Computed properties of VAlCSi (R3m)

VAlCSi was modelled from ZrTiCSi (R3m; itself made from ZrTiC2 by substitution) by replacing Ti by Al, then replacing Zr by V.

VASP relaxed the cell in PBE, with PBE PAW potentials (C, Al, Si, V_sv), a 520 eV cutoff, Gaussian smearing of 0.1 eV. A copy was also relaxed with the machine-learned potential PET-OMat-S.

Computing times, on virtual CPUs of a shared server
Method | k-points | One run
PBE (VASP) | 12×12×12 | 69 s on 1 CPU
PET-OMat-S | n/a | under 1 s on 1 CPU
One run is the wall time to compute the 4-atom cell from scratch, at fixed geometry with those k-points, plus any analysis of its bands, orbitals and charges, which differs between methods.

The density of states is a broadened average over interpolated bands, and can be 20% or more from the value at the Fermi level itself. The formation energy's elemental references include diamond-cubic C. The Fermi velocity is from interpolated bands, which at times puts it 10 to 20% too low.

The crystal is trigonal (R3m). Its primitive cell in extended XYZ format, in Å:
4
Lattice="-2.9479 0 0 1.4739 -2.5529 0 1.4739 0.851 6.3595" pbc="T T T"
C 0 -1.702 1.596
Si 0 0 4.848
Al -1.474 -0.851 2.681
V 0 0 0.414

At 0 K, PET-OMat-S finds no imaginary vibration in a supercell of 16 atoms.

Property | Method and value
Formation energy (eV/atom) | PBE gives −0.198, PET-OMat-S gives −0.183
Volume per atom (Å³) | PBE gives 11.96, PET-OMat-S gives 11.96
Bulk modulus (GPa) | PET-OMat-S gives 152
Density of states at E_F (states/eV per atom) | PBE gives 0.41
Mean Fermi velocity (10⁵ m/s) | PBE gives 4.1

It has no band gap in PBE, and the states at the Fermi level are mainly V d.